Crystal record: Mn2Sn (P-62m)

Mn2Sn was derived from Mn2Ge (P-62m) by replacing Ge by Sn.

The geometry is from PBEsol (VASP, 500 eV cutoff) under symmetry constraints. Single-point runs followed with r2SCAN (GPAW). Values from the machine-learned potential MACE-MPA-0 follow a separate relaxation.

Computing times, on virtual CPUs of a shared Intel Xeon server
Method | k-points | One run
PBEsol (VASP) | 6×6×10 | not given
r2SCAN (GPAW) | 6×6×10 | 6.6 min on 8 CPUs
SCAN+rVV10 (VASP) | 6×6×10 | not given
MACE-MPA-0 | n/a | under 1 s on 1 CPU
PBEsol+DMFT (w2dynamics) | 14×6×6 | not given
One run is the wall time to compute the 9-atom cell from scratch, at fixed geometry with those k-points, plus any analysis of its bands, orbitals and charges, which differs between methods. DMFT's k-points and times are for primitive cells, which can have fewer atoms, and one run covers its bands and all the iterations of its loop.

The cell's proportions changed by 25% as it relaxed. The formation energy's elemental references include antiferromagnetic fcc Mn. The density of states is a broadened average over interpolated bands, and can be 20% or more from the value at the Fermi level itself. Bulk Mn2Sn was computed with parallel spins. At its relaxed geometry under PBEsol, one antiparallel start ends about 30 meV per magnetic atom higher, and no other order was tried.

data_Mn2Sn
_symmetry_space_group_name_H-M 'P-62m'
_symmetry_Int_Tables_number 189
_cell_length_a 7.343
_cell_length_b 7.343
_cell_length_c 3.036
_cell_angle_alpha 90
_cell_angle_beta 90
_cell_angle_gamma 120
loop_
_atom_site_label
_atom_site_fract_x
_atom_site_fract_y
_atom_site_fract_z
Mn1 0 0.6284 0
Mn2 0 0.2913 0.5
Sn1 0 0 0
Sn2 0.3333 0.6667 0.5

Formation energy (eV/atom): PBEsol gives 0.276, MACE-MPA-0 gives 0.184
Spin moment per atom (μB): PBEsol gives 2.04, r2SCAN gives 2.23
Volume per atom (Å³): PBEsol gives 15.75, MACE-MPA-0 gives 16.53
Bulk modulus (GPa): MACE-MPA-0 gives 84
Density of states at E_F (states/eV per atom): PBEsol gives 0.88, r2SCAN gives 0.55

It has no band gap in PBEsol, and the states at the Fermi level are mainly Mn d. Dynamical mean-field theory (PBEsol+DMFT in w2dynamics; U = 6 eV and J = 0.76 eV on Mn d) describes the paramagnet at 600 K. Such results depend on U and J. The paramagnet is a bad metal, in which d electrons of Mn scatter too strongly to form quasiparticles, so it has no mass enhancement. It has unscreened d moments of up to 3.2 μB.

At 0 K, MACE-MPA-0 finds a vibration that is very soft or unstable. In PBEsol it is unstable against its elements.